Relaxed structures from a DFT study of H on Sb's site in GaSb (F-43m)

They can include metastable forms and reference structures, such as a clean host or a free molecule. Learned potentials proposed many of the starting structures, and made any amorphous part.

A periodic cell (Ga27HSb26, charge +2), relaxed in DD-RSH-CAM:
54
Lattice="9.157 0 -9.157 0 9.157 -9.157 9.157 9.157 0" pbc="T T T"
Ga 12.104 12.155 -18.176
H 11.144 11.285 -17.2
Sb 13.727 13.733 -16.808
Sb 16.768 16.754 -16.725
Sb 10.646 7.595 -13.699
Sb 7.623 10.64 -13.709
Sb 13.776 10.781 -13.706
Sb 10.773 13.763 -13.715
Sb 16.792 13.754 -13.717
Sb 13.744 16.812 -13.711
Ga 6.122 6.133 -12.204
Ga 9.182 9.172 -12.163
Ga 6.078 12.212 -12.166
Ga 12.202 12.202 -12.141
Sb 13.744 7.646 -10.68
Sb 7.631 7.654 -10.674
Sb 16.768 10.774 -10.711
Sb 7.65 13.725 -10.683
Sb 13.748 13.77 -10.681
Sb 10.742 16.764 -10.699
Sb 10.72 4.566 -10.645
Sb 4.529 10.712 -10.611
Sb 10.692 10.679 -10.641
Ga 9.192 6.136 -9.187
Ga 6.12 9.195 -9.163
Ga 12.204 9.127 -9.14
Ga 9.139 12.188 -9.144
Ga 15.202 12.195 -9.136
Ga 12.181 15.209 -9.123
Sb 7.62 4.597 -7.707
Sb 4.603 7.603 -7.684
Sb 10.68 7.628 -7.611
Sb 7.633 10.679 -7.607
Sb 13.706 10.672 -7.624
Sb 10.683 13.683 -7.618
Ga 3.051 3.028 -6.075
Ga 6.117 6.091 -6.083
Ga 12.264 6.142 -6.123
Ga 9.166 9.157 -6.098
Ga 15.231 9.173 -6.106
Ga 6.137 12.259 -6.134
Ga 9.186 15.212 -6.111
Ga 8.949 3.306 -5.879
Ga 3.343 8.905 -5.815
Sb 4.587 4.562 -4.582
Sb 7.639 7.635 -4.582
Sb 10.675 10.676 -4.564
Ga 0.049 3.097 -3.061
Ga 9.148 6.096 -3.061
Ga 6.114 9.149 -3.054
Ga 3.078 0.042 -3.045
Ga 3.091 6.078 -3.026
Ga 8.875 8.897 -0.275
Ga 6.104 6.089 -0.027

A periodic cell (Ga27HSb26), relaxed in DD-RSH-CAM:
54
Lattice="9.157 0 -9.157 0 9.157 -9.157 9.157 9.157 0" pbc="T T T"
H 10.236 9.941 -17.251
Sb 16.805 16.768 -16.787
Sb 13.802 13.731 -16.681
Ga 11.791 9.718 -15.643
Ga 15.269 18.296 -15.283
Ga 9.182 6.131 -15.209
Ga 15.284 12.135 -15.152
Ga 12.233 15.29 -15.234
Ga 9.163 12.294 -15.126
Sb 10.731 7.798 -13.859
Sb 13.689 10.538 -13.784
Sb 7.643 10.643 -13.724
Sb 10.788 13.729 -13.668
Sb 16.822 13.73 -13.704
Sb 13.773 16.797 -13.702
Ga 12.191 6.194 -12.275
Ga 6.128 6.081 -12.184
Ga 9.19 9.126 -12.188
Ga 12.324 12.139 -12.188
Ga 9.155 15.252 -12.206
Ga 12.187 18.291 -12.207
Sb 10.683 4.588 -10.681
Sb 7.642 7.621 -10.661
Sb 13.738 7.625 -10.674
Sb 4.592 10.64 -10.678
Sb 10.694 10.698 -10.678
Sb 7.639 13.722 -10.675
Sb 10.686 16.76 -10.671
Sb 16.843 10.632 -10.63
Sb 13.77 13.73 -10.645
Ga 12.218 9.164 -9.155
Ga 6.11 15.256 -9.159
Ga 6.146 3.023 -9.149
Ga 3.11 6.134 -9.13
Ga 9.177 6.111 -9.132
Ga 6.119 9.132 -9.113
Ga 0.084 9.155 -9.085
Ga 9.186 12.221 -9.134
Sb 7.652 4.573 -7.618
Sb 10.704 7.638 -7.615
Sb 4.441 7.812 -7.572
Sb 7.643 10.7 -7.622
Sb 13.744 10.69 -7.622
Sb 10.695 13.777 -7.622
Ga 3.051 3.066 -6.111
Ga 6.04 6.195 -6.125
Ga 9.164 9.162 -6.1
Sb 4.565 4.613 -4.594
Sb 7.644 7.624 -4.58
Sb 10.695 10.689 -4.576
Ga 6.094 3.094 -3.068
Ga 0.006 3.018 -3.021
Ga 6.133 9.154 -3.029
Ga 3.209 3.183 -0.046

A periodic cell (Ga27HSb26, charge -1, net moment 1 μB), relaxed in DD-RSH-CAM:
54
Lattice="9.157 0 -9.157 0 9.157 -9.157 9.157 9.157 0" pbc="T T T"
Ga 12.048 12.151 -18.08
H 10.331 9.743 -17.164
Sb 16.78 16.754 -16.794
Sb 13.737 13.71 -16.743
Ga 11.775 9.647 -15.648
Ga 9.46 12.1 -15.436
Ga 6.145 9.162 -15.258
Ga 9.166 6.125 -15.212
Ga 15.246 12.169 -15.185
Ga 12.25 15.281 -15.218
Sb 10.717 7.772 -13.84
Sb 13.664 10.559 -13.807
Sb 7.727 10.726 -13.811
Sb 10.727 13.709 -13.732
Sb 16.811 13.714 -13.706
Sb 13.777 16.819 -13.699
Ga 12.184 6.186 -12.26
Ga 9.187 3.053 -12.152
Ga 6.126 6.087 -12.186
Ga 3.055 9.155 -12.176
Ga 9.16 9.154 -12.221
Ga 15.289 9.215 -12.189
Ga 12.293 12.177 -12.223
Sb 7.63 7.65 -10.67
Sb 13.743 7.648 -10.692
Sb 10.697 10.696 -10.693
Sb 7.632 13.72 -10.681
Sb 13.772 13.714 -10.652
Sb 10.679 16.743 -10.698
Sb 10.725 4.588 -10.64
Sb 16.874 10.649 -10.6
Sb 4.507 10.721 -10.599
Ga 9.154 6.108 -9.15
Ga 12.215 9.167 -9.15
Ga 6.176 3.057 -9.121
Ga 3.108 6.13 -9.144
Ga 0.102 9.127 -9.069
Ga 6.083 9.16 -9.14
Ga 9.181 12.21 -9.14
Sb 7.704 4.562 -7.569
Sb 10.704 7.627 -7.615
Sb 4.458 7.789 -7.583
Sb 7.628 10.697 -7.619
Sb 13.757 10.691 -7.624
Sb 10.691 13.771 -7.626
Ga 6.056 6.181 -6.139
Ga 9.168 9.163 -6.102
Ga 12.207 12.215 -6.11
Sb 4.567 4.615 -4.594
Sb 7.624 7.644 -4.577
Sb 10.693 10.689 -4.562
Ga 6.092 3.074 -3.072
Ga 9.146 6.084 -3.081
Ga 6.081 6.089 -0.01

A periodic cell (Ga27HSb26, charge -2), relaxed in DD-RSH-CAM:
54
Lattice="9.157 0 -9.157 0 9.157 -9.157 9.157 9.157 0" pbc="T T T"
Ga 10.323 11.081 -17.098
Sb 13.749 13.874 -16.747
Sb 16.715 16.859 -16.744
H 11.229 10.114 -15.93
Ga 9.13 6.154 -15.275
Ga 15.25 12.261 -15.274
Ga 12.108 15.252 -15.151
Ga 12.285 9.113 -15.131
Ga 6.098 9.247 -15.123
Sb 10.407 13.522 -14.054
Sb 7.811 10.847 -13.892
Sb 10.633 7.665 -13.693
Sb 13.717 10.782 -13.703
Sb 16.757 13.799 -13.719
Sb 13.655 16.843 -13.689
Ga 12.063 12.371 -12.301
Ga 9.244 15.189 -12.302
Ga 9.139 3.094 -12.199
Ga 6.039 6.153 -12.178
Ga 9.033 9.221 -12.209
Ga 15.248 9.196 -12.249
Ga 6.146 12.125 -12.23
Sb 10.679 4.696 -10.741
Sb 13.725 7.69 -10.693
Sb 10.666 10.718 -10.72
Sb 16.72 10.737 -10.706
Sb 13.677 13.747 -10.681
Sb 7.619 13.764 -10.721
Sb 10.579 16.835 -10.65
Sb 7.578 7.66 -10.635
Sb 4.475 10.772 -10.583
Ga 3.011 6.16 -9.167
Ga 15.285 6.166 -9.179
Ga 9.139 12.233 -9.179
Ga 9.073 0.111 -9.074
Ga 6.16 3.206 -9.097
Ga 9.079 6.077 -9.113
Ga 6.034 9.191 -9.125
Ga 12.195 9.227 -9.148
Ga 12.115 3.263 -9.041
Sb 10.684 7.643 -7.651
Sb 4.609 7.575 -7.581
Sb 7.617 10.71 -7.625
Sb 13.771 10.725 -7.633
Sb 10.659 13.763 -7.629
Sb 7.992 4.286 -7.457
Ga 6.27 5.959 -6.164
Ga 3.055 3.07 -6.116
Ga 9.154 9.155 -6.114
Sb 4.631 4.564 -4.59
Sb 7.633 7.617 -4.583
Sb 10.658 10.719 -4.58
Ga 3.096 6.153 -3.112
Ga 2.992 0.05 -2.976

A periodic cell (Ga27HSb26, charge -4), relaxed in DD-RSH-CAM:
54
Lattice="9.157 0 -9.157 0 9.157 -9.157 9.157 9.157 0" pbc="T T T"
Ga 15.278 15.306 -18.204
Ga 11.76 11.631 -17.882
Ga 9.81 9.616 -17.801
Sb 13.631 13.58 -16.984
Sb 16.944 16.913 -16.882
H 9.698 10.967 -16.146
Ga 11.744 9.581 -15.882
Ga 12.245 15.129 -15.353
Ga 15.153 12.184 -15.29
Ga 15.317 18.236 -15.286
Ga 9.129 6.149 -15.235
Ga 9.056 12.115 -15.239
Sb 10.774 7.749 -13.88
Sb 13.612 10.473 -13.948
Sb 16.822 13.62 -13.773
Sb 10.665 13.663 -13.785
Sb 13.745 16.694 -13.794
Sb 7.522 10.686 -13.634
Ga 9.178 9.091 -12.271
Ga 12.265 12.094 -12.334
Ga 15.296 15.164 -12.255
Ga 12.109 6.16 -12.206
Ga 3.136 9.082 -12.192
Ga 15.286 9.325 -12.199
Ga 9.241 15.295 -12.2
Ga 9.185 3.037 -12.096
Sb 7.679 7.545 -10.712
Sb 13.795 7.633 -10.726
Sb 10.686 10.663 -10.716
Sb 13.761 13.618 -10.729
Sb 7.642 13.796 -10.665
Sb 10.858 4.451 -10.572
Sb 4.49 10.717 -10.572
Sb 10.679 16.868 -10.613
Sb 17.014 10.497 -10.529
Ga 9.23 6 -9.189
Ga 6.114 9.091 -9.227
Ga 12.247 9.13 -9.186
Ga 15.369 12.113 -9.216
Ga 9.175 12.216 -9.161
Ga 12.286 15.26 -9.235
Sb 7.615 10.668 -7.659
Sb 7.615 4.574 -7.624
Sb 10.697 7.608 -7.639
Sb 4.516 7.718 -7.634
Sb 13.768 10.671 -7.629
Sb 10.708 13.781 -7.642
Ga 3.069 3.064 -6.101
Ga 6.084 6.181 -6.142
Ga 9.177 9.17 -6.099
Sb 4.568 4.644 -4.563
Sb 7.635 7.66 -4.548
Sb 10.73 10.672 -4.537
Ga 6.017 3.082 -2.946

A periodic cell (Ga27HSb26, charge -3, net moment 1 μB), relaxed in DD-RSH-CAM:
54
Lattice="9.157 0 -9.157 0 9.157 -9.157 9.157 9.157 0" pbc="T T T"
Ga 15.294 15.316 -18.224
Ga 11.943 11.653 -17.983
Ga 9.815 9.639 -17.802
Sb 13.668 13.574 -16.923
Sb 16.951 16.925 -16.86
H 9.663 11.142 -16.311
Ga 11.791 9.61 -15.87
Ga 15.18 12.151 -15.252
Ga 12.235 15.131 -15.336
Ga 15.308 18.263 -15.285
Ga 9.135 6.147 -15.23
Sb 10.766 7.753 -13.871
Sb 13.619 10.459 -13.908
Sb 16.828 13.622 -13.757
Sb 10.662 13.659 -13.78
Sb 13.762 16.686 -13.806
Sb 7.541 10.699 -13.659
Ga 9.18 9.121 -12.265
Ga 12.259 12.095 -12.324
Ga 12.127 6.15 -12.188
Ga 15.298 9.303 -12.182
Ga 15.295 15.163 -12.249
Ga 9.237 15.282 -12.201
Ga 12.258 18.195 -12.222
Ga 9.163 2.996 -12.102
Sb 7.699 7.537 -10.728
Sb 13.78 7.632 -10.703
Sb 10.685 10.67 -10.702
Sb 13.754 13.623 -10.731
Sb 7.647 13.784 -10.657
Sb 10.812 4.405 -10.556
Sb 4.546 10.62 -10.637
Sb 10.657 16.856 -10.612
Sb 16.995 10.486 -10.499
Ga 9.21 5.995 -9.171
Ga 6.149 9.057 -9.204
Ga 12.231 9.132 -9.17
Ga 15.351 12.123 -9.21
Ga 12.27 15.255 -9.243
Ga 9.172 12.21 -9.144
Sb 7.55 4.62 -7.619
Sb 10.695 7.591 -7.637
Sb 4.489 7.721 -7.644
Sb 7.622 10.654 -7.646
Sb 13.754 10.678 -7.627
Sb 10.702 13.783 -7.638
Ga 9.038 3.024 -6.119
Ga 3.047 3.055 -6.1
Ga 6.042 6.212 -6.116
Ga 9.174 9.144 -6.097
Sb 4.545 4.63 -4.559
Sb 7.632 7.648 -4.536
Sb 10.717 10.654 -4.542
Ga 6.034 3.103 -2.963

A periodic cell (Ga27HSb26), relaxed in HSE06:
54
Lattice="9.157 0 -9.157 0 9.157 -9.157 9.157 9.157 0" pbc="T T T"
H 10.21 9.947 -17.276
Sb 16.812 16.775 -16.793
Sb 13.807 13.732 -16.689
Ga 11.82 9.665 -15.61
Ga 15.269 18.289 -15.285
Ga 9.181 6.136 -15.211
Ga 15.288 12.137 -15.153
Ga 12.234 15.281 -15.234
Sb 10.73 7.772 -13.836
Sb 13.693 10.559 -13.78
Sb 7.634 10.632 -13.709
Sb 10.783 13.73 -13.662
Sb 16.821 13.735 -13.71
Sb 13.771 16.79 -13.702
Ga 12.189 6.185 -12.268
Ga 6.134 6.084 -12.178
Ga 9.198 9.122 -12.182
Ga 12.323 12.141 -12.182
Ga 9.157 15.261 -12.203
Ga 12.185 18.286 -12.207
Sb 10.671 4.588 -10.691
Sb 7.649 7.626 -10.652
Sb 13.74 7.624 -10.681
Sb 4.606 10.633 -10.689
Sb 10.7 10.694 -10.671
Sb 7.642 13.726 -10.673
Sb 10.68 16.768 -10.665
Sb 16.826 10.626 -10.648
Sb 13.765 13.734 -10.644
Ga 6.14 3.016 -9.157
Ga 12.225 9.157 -9.152
Ga 6.115 15.265 -9.157
Ga 3.107 6.14 -9.131
Ga 9.183 6.111 -9.126
Ga 6.122 9.13 -9.105
Ga 0.071 9.17 -9.098
Ga 9.189 12.219 -9.13
Sb 7.644 4.572 -7.631
Sb 10.709 7.637 -7.609
Sb 4.464 7.786 -7.573
Sb 7.648 10.696 -7.615
Sb 13.744 10.688 -7.62
Sb 10.696 13.78 -7.62
Ga 3.05 3.065 -6.111
Ga 6.048 6.185 -6.128
Ga 9.165 9.155 -6.093
Ga 9.09 3.186 -5.916
Sb 4.565 4.614 -4.595
Sb 7.636 7.623 -4.578
Sb 10.697 10.687 -4.576
Ga 6.096 3.098 -3.069
Ga 6.119 9.159 -3.043
Ga 9.154 12.169 -3.028
Ga 3.262 3.233 -0.12

A periodic cell (Ga27HSb26, charge -2), relaxed in HSE06:
54
Lattice="9.157 0 -9.157 0 9.157 -9.157 9.157 9.157 0" pbc="T T T"
Ga 10.575 10.778 -17.301
Sb 13.705 13.855 -16.732
Sb 16.7 16.84 -16.737
H 11.295 10.085 -15.894
Ga 9.131 6.148 -15.267
Ga 15.231 12.26 -15.259
Ga 6.109 9.262 -15.118
Ga 12.082 15.259 -15.134
Sb 10.414 13.548 -13.999
Sb 7.811 10.885 -13.917
Sb 10.621 7.672 -13.683
Sb 13.713 10.786 -13.67
Sb 16.751 13.798 -13.712
Sb 13.665 16.841 -13.708
Ga 6.15 12.135 -12.262
Ga 12.065 12.393 -12.273
Ga 9.213 15.191 -12.3
Ga 9.141 3.095 -12.194
Ga 6.043 6.166 -12.171
Ga 15.249 9.198 -12.221
Ga 9.023 9.262 -12.229
Sb 10.654 4.708 -10.721
Sb 13.711 7.692 -10.677
Sb 10.656 10.735 -10.712
Sb 16.728 10.743 -10.683
Sb 7.595 13.771 -10.715
Sb 13.695 13.751 -10.667
Sb 10.589 16.805 -10.685
Sb 7.593 7.685 -10.649
Sb 4.497 10.776 -10.633
Ga 15.247 6.145 -9.156
Ga 3.012 6.152 -9.164
Ga 9.123 12.246 -9.175
Ga 6.167 3.217 -9.074
Ga 12.135 3.244 -9.097
Ga 9.053 6.101 -9.1
Ga 6.045 9.212 -9.142
Ga 12.186 9.241 -9.139
Ga 18.198 9.171 -9.131
Sb 4.607 7.599 -7.605
Sb 10.673 7.655 -7.642
Sb 7.607 10.723 -7.617
Sb 13.771 10.734 -7.625
Sb 10.658 13.762 -7.624
Sb 7.927 4.364 -7.444
Ga 6.243 6 -6.179
Ga 3.064 3.083 -6.104
Ga 9.143 9.167 -6.104
Ga 3.178 9.066 -5.929
Sb 4.622 4.599 -4.586
Sb 7.617 7.636 -4.575
Sb 10.659 10.727 -4.579
Ga 3.07 6.153 -3.092
Ga 2.998 0.041 -2.998

A periodic cell (Ga27HSb26, charge -1, atomic moments summing to 0.5 μB), relaxed in r2SCAN+rVV10:
54
Lattice="9.157 0 -9.157 0 9.157 -9.157 9.157 9.157 0" pbc="T T T"
Ga 12.099 12.19 -18.13
H 10.292 9.751 -17.201
Sb 16.778 16.748 -16.794
Sb 13.749 13.72 -16.731
Ga 11.795 9.633 -15.626
Ga 9.416 12.132 -15.392
Ga 6.143 9.157 -15.262
Ga 9.167 6.124 -15.213
Ga 15.252 12.169 -15.181
Ga 12.248 15.284 -15.219
Sb 10.715 7.758 -13.827
Sb 13.68 10.572 -13.79
Sb 7.715 10.711 -13.795
Sb 10.737 13.717 -13.722
Sb 16.812 13.718 -13.706
Sb 13.776 16.817 -13.701
Ga 12.187 6.181 -12.256
Ga 9.18 3.048 -12.156
Ga 6.127 6.088 -12.185
Ga 3.051 9.149 -12.178
Ga 9.164 9.146 -12.218
Ga 15.29 9.208 -12.187
Ga 12.295 12.178 -12.217
Sb 10.71 4.594 -10.651
Sb 13.743 7.647 -10.69
Sb 7.63 7.651 -10.669
Sb 10.696 10.696 -10.694
Sb 7.633 13.723 -10.681
Sb 13.771 13.717 -10.65
Sb 10.679 16.739 -10.7
Sb 16.868 10.645 -10.606
Sb 4.522 10.706 -10.612
Ga 9.154 6.113 -9.15
Ga 12.217 9.168 -9.151
Ga 6.173 3.052 -9.127
Ga 3.107 6.129 -9.144
Ga 0.085 9.11 -9.086
Ga 6.086 9.152 -9.136
Ga 9.179 12.208 -9.14
Sb 7.694 4.569 -7.583
Sb 10.703 7.631 -7.615
Sb 4.47 7.774 -7.585
Sb 7.627 10.697 -7.619
Sb 13.758 10.691 -7.623
Sb 10.691 13.77 -7.626
Ga 3.052 3.059 -6.109
Ga 6.061 6.176 -6.136
Ga 9.167 9.164 -6.101
Sb 4.569 4.615 -4.593
Sb 7.625 7.644 -4.577
Sb 10.695 10.69 -4.562
Ga 6.094 3.078 -3.071
Ga 9.147 6.085 -3.08
Ga 6.082 6.09 -0.01

A periodic cell (Ga27HSb26), relaxed in DD-RSH-CAM:
54
Lattice="9.157 0 -9.157 0 9.157 -9.157 9.157 9.157 0" pbc="T T T"
Ga 9.243 9.189 -18.239
H 10.249 9.988 -17.236
Sb 16.819 16.78 -16.786
Sb 13.803 13.728 -16.689
Ga 11.788 9.714 -15.65
Ga 15.265 18.291 -15.285
Ga 9.185 6.135 -15.206
Ga 15.282 12.13 -15.154
Ga 12.23 15.28 -15.238
Ga 9.119 12.32 -15.106
Sb 10.739 7.796 -13.856
Sb 13.68 10.534 -13.794
Sb 7.641 10.632 -13.719
Sb 10.781 13.726 -13.666
Sb 16.817 13.731 -13.71
Sb 13.77 16.788 -13.704
Ga 12.187 6.188 -12.276
Ga 6.13 6.081 -12.183
Ga 9.2 9.123 -12.182
Ga 12.321 12.132 -12.19
Ga 9.163 15.261 -12.195
Ga 12.186 18.287 -12.21
Sb 10.676 4.583 -10.689
Sb 7.646 7.618 -10.659
Sb 13.738 7.618 -10.676
Sb 4.596 10.631 -10.679
Sb 10.698 10.696 -10.669
Sb 7.643 13.722 -10.671
Sb 13.764 13.731 -10.651
Sb 10.687 16.774 -10.657
Sb 16.828 10.627 -10.645
Ga 12.224 9.158 -9.154
Ga 15.293 12.173 -9.159
Ga 6.122 15.264 -9.153
Ga 3.113 6.138 -9.127
Ga 9.184 6.11 -9.127
Ga 6.126 9.13 -9.105
Ga 9.19 12.223 -9.13
Sb 7.641 4.572 -7.629
Sb 10.707 7.638 -7.611
Sb 4.447 7.81 -7.567
Sb 7.651 10.698 -7.617
Sb 13.742 10.688 -7.621
Sb 10.698 13.778 -7.619
Ga 3.052 3.065 -6.109
Ga 6.039 6.189 -6.129
Ga 9.164 9.156 -6.093
Sb 4.569 4.606 -4.591
Sb 7.643 7.617 -4.58
Sb 10.696 10.687 -4.577
Ga 6.099 3.087 -3.062
Ga 6.12 9.149 -3.042
Ga 9.154 12.17 -3.03
Ga 3.223 3.196 -0.077

A periodic cell (Ga27HSb26, charge -2), relaxed in DD-RSH-CAM:
54
Lattice="9.157 0 -9.157 0 9.157 -9.157 9.157 9.157 0" pbc="T T T"
Ga 10.52 10.835 -17.237
Sb 13.71 13.86 -16.727
Sb 16.697 16.839 -16.737
H 11.272 10.1 -15.881
Ga 9.128 6.147 -15.267
Ga 15.229 12.26 -15.254
Ga 6.113 9.264 -15.116
Ga 12.069 15.247 -15.133
Sb 10.379 13.503 -14.052
Sb 7.84 10.901 -13.95
Sb 10.62 7.673 -13.685
Sb 13.708 10.79 -13.663
Sb 16.751 13.798 -13.708
Sb 13.66 16.837 -13.711
Ga 6.162 12.131 -12.277
Ga 12.049 12.407 -12.286
Ga 9.218 15.168 -12.321
Ga 9.138 3.091 -12.189
Ga 6.041 6.167 -12.169
Ga 15.251 9.202 -12.219
Ga 9.022 9.27 -12.235
Sb 10.655 4.704 -10.719
Sb 13.71 7.694 -10.678
Sb 10.658 10.739 -10.717
Sb 16.733 10.739 -10.672
Sb 13.697 13.741 -10.668
Sb 7.597 13.766 -10.722
Sb 10.582 16.794 -10.694
Sb 7.596 7.686 -10.648
Sb 4.495 10.787 -10.632
Ga 15.248 6.144 -9.161
Ga 9.124 12.245 -9.173
Ga 12.172 15.309 -9.171
Ga 6.184 3.224 -9.065
Ga 12.127 3.246 -9.077
Ga 9.055 6.094 -9.092
Ga 6.043 9.216 -9.145
Ga 12.189 9.249 -9.139
Ga 18.213 9.175 -9.116
Sb 4.608 7.598 -7.605
Sb 10.677 7.657 -7.644
Sb 7.606 10.723 -7.612
Sb 13.781 10.738 -7.627
Sb 10.66 13.764 -7.625
Sb 7.971 4.33 -7.418
Ga 6.256 5.991 -6.189
Ga 3.065 3.082 -6.106
Ga 9.143 9.164 -6.102
Ga 3.172 9.078 -5.935
Sb 4.628 4.599 -4.591
Sb 7.615 7.629 -4.574
Sb 10.66 10.727 -4.578
Ga 3.071 6.152 -3.095
Ga 3 0.041 -2.994

A periodic cell (Ga27HSb26, charge +2), relaxed in r2SCAN+rVV10:
54
Lattice="9.157 0 -9.157 0 9.157 -9.157 9.157 9.157 0" pbc="T T T"
Ga 12.118 12.167 -18.194
H 11.189 11.31 -17.252
Sb 13.726 13.732 -16.799
Sb 16.761 16.744 -16.727
Sb 10.646 7.586 -13.69
Sb 7.616 10.644 -13.706
Sb 13.777 10.777 -13.698
Sb 10.764 13.764 -13.71
Sb 16.793 13.757 -13.717
Sb 13.749 16.81 -13.716
Ga 6.122 6.132 -12.202
Ga 9.179 9.173 -12.168
Ga 6.074 12.22 -12.166
Ga 12.201 12.205 -12.14
Sb 13.739 7.645 -10.672
Sb 7.635 7.653 -10.678
Sb 16.765 10.771 -10.711
Sb 7.65 13.72 -10.68
Sb 13.749 13.766 -10.68
Sb 10.739 16.761 -10.7
Sb 10.71 4.569 -10.649
Sb 4.534 10.702 -10.618
Sb 10.689 10.68 -10.645
Ga 9.186 6.136 -9.183
Ga 6.125 9.191 -9.164
Ga 12.202 9.136 -9.138
Ga 9.142 12.188 -9.141
Ga 15.207 12.198 -9.134
Ga 12.186 15.212 -9.125
Sb 7.615 4.602 -7.697
Sb 4.605 7.603 -7.682
Sb 10.681 7.628 -7.614
Sb 7.632 10.681 -7.607
Sb 13.709 10.675 -7.623
Sb 10.683 13.69 -7.62
Ga 3.049 3.03 -6.08
Ga 6.114 6.097 -6.077
Ga 12.259 6.141 -6.118
Ga 9.168 9.159 -6.099
Ga 15.235 9.174 -6.108
Ga 6.137 12.258 -6.127
Ga 9.184 15.213 -6.11
Ga 8.939 3.313 -5.87
Ga 3.355 8.888 -5.796
Sb 4.582 4.562 -4.584
Sb 7.64 7.637 -4.582
Sb 10.678 10.677 -4.566
Ga 0.045 3.094 -3.064
Ga 9.141 6.098 -3.058
Ga 6.113 9.142 -3.05
Ga 3.079 0.035 -3.049
Ga 3.096 6.077 -3.021
Ga 8.863 8.885 -0.282
Ga 6.099 6.082 -0.029
